Crystal record: SrTaTe3 (P63/mmc)

This crystal was derived from BaTaTe3 (P63/mmc; itself made from BaTaS3 by substitution) by replacing Ba by Sr.

How was it computed?
Structure relaxed by PBEsol in the program VASP. Relaxed separately: the machine-learned potential PET-OMat-S.

Computing times, on virtual CPUs of a shared server
Method | k-points | One run
PBEsol (VASP) | 5×5×6 | 3.4 min on 1 CPU
PET-OMat-S | n/a | under 1 s on 1 CPU
One run is the wall time to compute the 10-atom cell from scratch, at fixed geometry with those k-points, plus any analysis of its bands, orbitals and charges, which differs between methods.

A machine-learned potential finds that this structure, once disturbed, distorts and gains at least 83 meV per atom. The density of states is a broadened average over interpolated bands, and can be 20% or more from the value at the Fermi level itself.

Where are the atoms?
The crystal is hexagonal (P63/mmc). Its primitive cell in fractional coordinates:
a, b, c = 7.626, 7.626, 5.973 Å; α, β, γ = 90°, 90°, 120°
Te 0.6414 0.8207 0.25
Te 0.8207 0.6414 0.75
Te 0.1793 0.3586 0.25
Te 0.8207 0.1793 0.75
Te 0.3586 0.1793 0.75
Te 0.1793 0.8207 0.25
Sr 0.3333 0.6667 0.75
Sr 0.6667 0.3333 0.25
Ta 0 0 0
Ta 0 0 0.5

What does the calculation predict?
Formation energy (eV/atom): PBEsol gives −0.676, PET-OMat-S gives −0.682
Volume per atom (Å³): PBEsol gives 30.08, PET-OMat-S gives 32.02
Density of states at E_F (states/eV per atom): PBEsol gives 0.45

It has no band gap in PBEsol, and the states at the Fermi level are mainly Ta d and Te p.

What is known of its stability?
At 0 K, PET-OMat-S finds it unstable, with imaginary vibration at the zone centre (down to 48i cm⁻¹).